Relaxed structures: Ba2FeTaO6

Biaxial strain was applied to Ba2FeTaO6 in the (001) plane. Positive strain is tensile. The atoms and the rest of the lattice relaxed, so that the only stress is the imposed one.

Ba2FeTaO6 (P4/mmm), -1% biaxial strain in the (001) plane, spin-polarized, not the ground state, relaxed in PBE (GPAW):
{"group": "P4/mmm", "cell": {"a": 3.998, "c": 8.604}, "sites": [["Ba", "2h", 0.5, 0.5, 0.2719], ["Fe", "1b", 0, 0, 0.5], ["O", "2e", 0, 0.5, 0.5], ["O", "2f", 0, 0.5, 0], ["O", "2g", 0, 0, 0.2311], ["Ta", "1a", 0, 0, 0]]}

Ba2FeTaO6 (P4/mmm), -2% biaxial strain in the (001) plane, spin-polarized, not the ground state, relaxed in PBE (GPAW):
{"group": "P4/mmm", "cell": {"a": 3.957, "c": 8.705}, "sites": [["Ba", "2h", 0.5, 0.5, 0.2719], ["Fe", "1b", 0, 0, 0.5], ["O", "2e", 0, 0.5, 0.5], ["O", "2f", 0, 0.5, 0], ["O", "2g", 0, 0, 0.2293], ["Ta", "1a", 0, 0, 0]]}

Ba2FeTaO6 (P4/mmm), -3% biaxial strain in the (001) plane, spin-polarized, not the ground state, relaxed in PBE (GPAW):
{"group": "P4/mmm", "cell": {"a": 3.917, "c": 8.812}, "sites": [["Ba", "2h", 0.5, 0.5, 0.2719], ["Fe", "1b", 0, 0, 0.5], ["O", "2e", 0, 0.5, 0.5], ["O", "2f", 0, 0.5, 0], ["O", "2g", 0, 0, 0.2275], ["Ta", "1a", 0, 0, 0]]}

Ba2FeTaO6 (P4/mmm), -3% biaxial strain in the (001) plane, other dimensions held, spin-polarized, not the ground state, relaxed in PBE (GPAW):
{"group": "P4/mmm", "cell": {"a": 3.917, "c": 8.508}, "sites": [["Ba", "2h", 0.5, 0.5, 0.272], ["Fe", "1b", 0, 0, 0.5], ["O", "2e", 0, 0.5, 0.5], ["O", "2f", 0, 0.5, 0], ["O", "2g", 0, 0, 0.2335], ["Ta", "1a", 0, 0, 0]]}
